Relaxed structures: Ni2AgAl3

Films of Ni2AgAl3 with (11-20) faces were cut to different thicknesses. Each has the bulk's composition, and bare surfaces. The in-plane lattice was held at the bulk's, and all atoms relaxed.

The (11-20) surface of Ni2AgAl3 (P3m1), 4.2 Å film, relaxed in r2SCAN:
18
Lattice="12.3853 0 0 0 4.8103 0 0 0 15.7789" pbc="T T F"
Ag 2.111 0.886 6.443
Al 8.454 0.906 6.431
Al 6.072 2.185 6.441
Al 12.065 2.491 6.446
Ni 4.282 3.759 6.749
Ni 10.341 4.176 6.688
Al 12.26 0.145 7.889
Ni 4.306 1.436 7.889
Ni 10.273 1.71 7.889
Ag 1.962 3.257 7.889
Al 8.456 3.277 7.889
Al 6.137 4.661 7.889
Ni 4.282 3.759 9.03
Ni 10.341 4.176 9.091
Ag 2.111 0.886 9.336
Al 8.454 0.906 9.348
Al 6.072 2.185 9.338
Al 12.065 2.491 9.332

The (11-20) surface of Ni2AgAl3 (P3m1), 4.2 Å film, relaxed in PBEsol:
18
Lattice="12.3052 0 0 0 4.8131 0 0 0 15.7789" pbc="T T F"
Al 8.417 0.908 6.41
Al 6.009 2.207 6.421
Al 12.001 2.47 6.433
Ag 2.092 0.862 6.464
Ni 4.234 3.803 6.749
Ni 10.286 4.165 6.693
Al 12.204 0.131 7.889
Ni 4.257 1.47 7.889
Ni 10.217 1.692 7.889
Ag 1.952 3.231 7.889
Al 8.403 3.273 7.889
Al 6.093 4.692 7.889
Ni 4.234 3.803 9.03
Ni 10.286 4.165 9.086
Ag 2.092 0.862 9.315
Al 12.001 2.47 9.346
Al 8.417 0.908 9.369
Al 6.009 2.207 9.357

The (11-20) surface of Ni2AgAl3 (P3m1), 5.6 Å film, relaxed in r2SCAN:
24
Lattice="12.3853 0 0 0 4.8103 0 0 0 17.1684" pbc="T T F"
Ag 2.155 0.885 6.426
Al 6.043 2.211 6.427
Al 8.438 0.84 6.483
Al 12.125 2.563 6.517
Ni 10.299 4.116 6.837
Ni 4.299 3.761 6.858
Al 12.224 0.174 7.802
Ni 10.283 1.682 7.807
Al 8.406 3.213 7.843
Ag 1.999 3.259 7.815
Ni 4.298 1.463 7.863
Al 6.129 4.694 7.856
Al 8.406 0.808 9.326
Al 6.129 2.289 9.313
Ni 4.298 3.868 9.306
Ag 1.999 0.854 9.354
Al 12.224 2.579 9.367
Ni 10.283 4.087 9.361
Ni 4.299 1.356 10.31
Ni 10.299 1.71 10.332
Al 12.125 0.158 10.651
Al 8.438 3.245 10.685
Ag 2.155 3.29 10.742
Al 6.043 4.617 10.741

The (11-20) surface of Ni2AgAl3 (P3m1), 5.6 Å film, relaxed in PBEsol:
24
Lattice="12.3052 0 0 0 4.8131 0 0 0 17.1684" pbc="T T F"
Al 5.976 2.246 6.403
Al 8.407 0.838 6.454
Ag 2.125 0.851 6.454
Al 12.061 2.538 6.493
Ni 10.245 4.101 6.843
Ni 4.248 3.819 6.863
Al 12.168 0.153 7.798
Ni 10.229 1.671 7.812
Ag 1.989 3.224 7.822
Al 8.351 3.209 7.84
Ni 4.251 1.499 7.862
Al 6.086 4.731 7.854
Ag 1.989 0.818 9.346
Al 8.351 0.802 9.328
Al 6.086 2.324 9.315
Ni 4.251 3.905 9.306
Al 12.168 2.559 9.37
Ni 10.229 4.078 9.356
Ni 4.248 1.412 10.305
Ni 10.245 1.694 10.325
Al 12.061 0.131 10.675
Al 8.407 3.245 10.714
Ag 2.125 3.258 10.714
Al 5.976 4.652 10.765

The (11-20) surface of Ni2AgAl3 (P3m1), 6.9 Å film, relaxed in r2SCAN:
30
Lattice="12.3853 0 0 0 4.8103 0 0 0 18.5578" pbc="T T F"
Ag 2.139 0.88 6.417
Al 12.094 2.486 6.418
Al 8.473 0.826 6.483
Al 6.058 2.29 6.491
Ni 10.302 4.07 6.816
Ni 4.297 3.801 6.905
Al 12.223 0.117 7.826
Ag 1.985 3.248 7.806
Ni 10.291 1.657 7.855
Al 8.398 3.198 7.862
Al 6.158 4.764 7.853
Ni 4.299 1.479 7.96
Al 8.453 0.801 9.279
Ag 2.059 0.852 9.279
Al 6.094 2.372 9.279
Al 12.125 2.49 9.279
Ni 4.275 3.957 9.279
Ni 10.303 4.054 9.279
Ni 4.299 1.479 10.598
Al 12.223 0.117 10.732
Ni 10.291 1.657 10.703
Al 8.398 3.198 10.696
Al 6.158 4.764 10.705
Ag 1.985 3.248 10.752
Ni 4.297 3.801 11.652
Ni 10.302 4.07 11.742
Al 8.473 0.826 12.075
Ag 2.139 0.88 12.14
Al 6.058 2.29 12.066
Al 12.094 2.486 12.14

The (11-20) surface of Ni2AgAl3 (P3m1), 6.9 Å film, relaxed in PBEsol:
30
Lattice="12.3052 0 0 0 4.8131 0 0 0 18.5578" pbc="T T F"
Al 12.037 2.46 6.397
Al 8.441 0.812 6.457
Ag 2.112 0.862 6.451
Al 5.986 2.325 6.468
Ni 10.247 4.042 6.817
Ni 4.244 3.865 6.908
Al 12.161 0.095 7.814
Ag 1.977 3.232 7.824
Al 6.118 4.802 7.845
Ni 10.239 1.641 7.856
Al 8.341 3.183 7.855
Ni 4.248 1.515 7.962
Ag 2.036 0.835 9.279
Al 8.412 0.791 9.279
Al 6.044 2.405 9.279
Al 12.065 2.466 9.279
Ni 4.236 3.998 9.279
Ni 10.247 4.033 9.279
Ni 4.248 1.515 10.595
Al 12.161 0.095 10.744
Ni 10.239 1.641 10.702
Ag 1.977 3.232 10.734
Al 8.341 3.183 10.702
Al 6.118 4.802 10.713
Ni 4.244 3.865 11.65
Ni 10.247 4.042 11.741
Al 8.441 0.812 12.101
Ag 2.112 0.862 12.107
Al 5.986 2.325 12.09
Al 12.037 2.46 12.161

The (11-20) surface of Ni2AgAl3 (P3m1), 8.3 Å film, relaxed in r2SCAN:
36
Lattice="12.3853 0 0 0 4.8103 0 0 0 19.9473" pbc="T T F"
Ag 2.175 0.843 6.412
Al 8.473 0.834 6.475
Al 6.024 2.299 6.474
Al 12.096 2.473 6.497
Ni 10.309 4.084 6.835
Ni 4.292 3.839 6.951
Al 12.231 0.097 7.843
Ag 1.983 3.213 7.785
Al 8.402 3.2 7.845
Ni 10.294 1.653 7.902
Al 6.145 4.786 7.877
Ni 4.297 1.506 7.958
Ag 2.074 0.81 9.266
Al 8.432 0.783 9.276
Al 6.093 2.412 9.263
Al 12.155 2.467 9.291
Ni 10.29 4.023 9.345
Ni 4.28 3.969 9.377
Ni 4.28 1.564 10.571
Ni 10.29 1.618 10.602
Al 6.093 0.007 10.684
Al 12.155 0.062 10.656
Ag 2.074 3.215 10.681
Al 8.432 3.188 10.671
Ni 4.297 3.911 11.99
Ni 10.294 4.058 12.046
Al 8.402 0.795 12.102
Al 6.145 2.381 12.071
Al 12.231 2.502 12.104
Ag 1.983 0.808 12.162
Ni 4.292 1.434 12.996
Ni 10.309 1.679 13.112
Al 12.096 0.068 13.45
Ag 2.175 3.249 13.535
Al 8.473 3.239 13.472
Al 6.024 4.704 13.474

The (11-20) surface of Ni2AgAl3 (P3m1), 8.3 Å film, relaxed in PBEsol:
36
Lattice="12.3052 0 0 0 4.8131 0 0 0 19.9473" pbc="T T F"
Al 8.452 0.823 6.44
Al 5.949 2.327 6.448
Ag 2.137 0.837 6.452
Al 12.038 2.451 6.476
Ni 10.256 4.058 6.844
Ni 4.239 3.887 6.962
Al 12.175 0.082 7.832
Ag 1.973 3.204 7.812
Al 8.347 3.184 7.843
Al 6.103 0.007 7.87
Ni 10.243 1.635 7.904
Ni 4.245 1.535 7.96
Ag 2.053 0.804 9.277
Al 8.389 0.77 9.268
Al 6.045 2.44 9.258
Al 12.09 2.452 9.289
Ni 10.234 4.011 9.342
Ni 4.237 3.998 9.381
Ni 4.237 1.591 10.566
Ni 10.234 1.604 10.605
Al 6.045 0.034 10.69
Al 12.09 0.045 10.658
Ag 2.053 3.21 10.67
Al 8.389 3.177 10.679
Ni 4.245 3.942 11.987
Ni 10.243 4.041 12.043
Ag 1.973 0.797 12.135
Al 8.347 0.777 12.105
Al 6.103 2.413 12.078
Al 12.175 2.489 12.116
Ni 4.239 1.481 12.985
Ni 10.256 1.651 13.104
Al 12.038 0.045 13.472
Ag 2.137 3.243 13.495
Al 8.452 3.229 13.507
Al 5.949 4.733 13.5
